Crystal record: LuNdO2 (R-3m)

This crystal was derived from GdLaO2 (R-3m) by replacing La by Nd, then replacing Gd by Lu.

VASP relaxed the cell in PBEsol, with PBE PAW potentials (O, Nd, Lu), a 520 eV cutoff, Gaussian smearing of 0.1 eV. That geometry also served for the hybrid HSE06 (VASP). A copy was also relaxed with the machine-learned potential SevenNet-0.

Computing times, on virtual CPUs of a shared Intel Xeon server
Method | k-points | One run
PBEsol (VASP) | 12×12×12 | 68 s on 16 CPUs
rMS-RPBEl (VASP) | 12×12×12 | 14 min on 2 CPUs
HSE06 (VASP) | 7×7×7 | 63 min on 16 CPUs
SevenNet-0 | n/a | under 1 s on 1 CPU
One run is the wall time to compute the 4-atom cell from scratch, at fixed geometry with those k-points, plus any analysis of its bands, orbitals and charges, which differs between methods.

PBEsol: Without U the 4f levels lie too near the Fermi level. HSE06: An open 4f shell can settle in one of several states. The Fermi velocity is from interpolated bands, which at times puts it 10 to 20% too low. The density of states is a broadened average over interpolated bands, and can be 20% or more from the value at the Fermi level itself. The spins were started parallel, and another order may lie lower.

data_LuNdO2
_symmetry_space_group_name_H-M 'R-3m'
_symmetry_Int_Tables_number 166
_cell_length_a 3.337
_cell_length_b 3.337
_cell_length_c 17.2
_cell_angle_alpha 90
_cell_angle_beta 90
_cell_angle_gamma 120
loop_
_atom_site_label
_atom_site_fract_x
_atom_site_fract_y
_atom_site_fract_z
O1 0 0 0.236
Nd1 0 0 0
Lu1 0 0 0.5

Property | Method and value
Formation energy (eV/atom) | PBEsol gives −3.015, SevenNet-0 gives −2.917
Spin moment per atom (μB) | PBEsol gives 0.96, HSE06 gives 0.87
Volume per atom (Å³) | PBEsol gives 13.82, SevenNet-0 gives 14.50
Bulk modulus (GPa) | SevenNet-0 gives 113
Density of states at E_F (states/eV per atom) | PBEsol gives 1.56
Mean Fermi velocity (10⁵ m/s) | PBEsol gives 1.0

It has no band gap in PBEsol, and the states at the Fermi level are mainly Nd f. rMS-RPBEl in the program VASP disagrees on the density of states at E_F, giving 0.57 states/eV per atom.

At 0 K, SevenNet-0 finds no imaginary vibration in a supercell of 16 atoms.